Relaxed structures: MnFe2Al

In MnFe2Al, every Mn atom was replaced by Si, V, Cr or Ta. Each began in the structure of MnFe2Al, and the atoms and the lattice relaxed within its symmetry.

MnFe2Al (started in I4/mmm), spin-polarized, relaxed in LDA (VASP) (doubtful):
{"group": "P4/mmm", "cell": {"a": 3.914, "c": 5.527}, "sites": [["Al", "1a", 0, 0, 0], ["Al", "1d", 0.5, 0.5, 0.5], ["Fe", "4i", 0, 0.5, 0.2482], ["Mn", "1b", 0, 0, 0.5], ["Mn", "1c", 0.5, 0.5, 0]]}

SiFe2Al (started in Fm-3m), relaxed in LDA (VASP):
{"group": "I4/mmm", "cell": {"a": 3.9, "c": 5.51}, "sites": [["Al", "2a", 0, 0, 0], ["Fe", "4d", 0, 0.5, 0.25], ["Si", "2b", 0, 0, 0.5]]}

VFe2Al (Fm-3m), relaxed in LDA (VASP):
{"group": "Fm-3m", "cell": {"a": 5.596}, "sites": [["Al", "4a", 0, 0, 0], ["Fe", "8c", 0.25, 0.25, 0.25], ["V", "4b", 0, 0, 0.5]]}

CrFe2Al (started in Fm-3m), spin-polarized, relaxed in LDA (VASP) (doubtful):
{"group": "I4/mmm", "cell": {"a": 3.916, "c": 5.55}, "sites": [["Al", "2a", 0, 0, 0], ["Cr", "2b", 0, 0, 0.5], ["Fe", "4d", 0, 0.5, 0.25]]}

TaFe2Al (Fm-3m), relaxed in PBEsol (our DFT code):
{"group": "Fm-3m", "cell": {"a": 5.846}, "sites": [["Al", "4a", 0, 0, 0], ["Fe", "8c", 0.25, 0.25, 0.25], ["Ta", "4b", 0, 0, 0.5]]}

TaFe2Al (Fm-3m), relaxed in r2SCAN+rVV10 (our DFT code):
{"group": "Fm-3m", "cell": {"a": 5.851}, "sites": [["Al", "4a", 0, 0, 0], ["Fe", "8c", 0.25, 0.25, 0.25], ["Ta", "4b", 0, 0, 0.5]]}

VFe2Al (I4/mmm), held on the lattice of MnFe2Al, relaxed in PBEsol (our DFT code):
{"group": "I4/mmm", "cell": {"a": 3.959, "c": 5.589}, "sites": [["Al", "2a", 0, 0, 0], ["Fe", "4d", 0, 0.5, 0.25], ["V", "2b", 0, 0, 0.5]]}
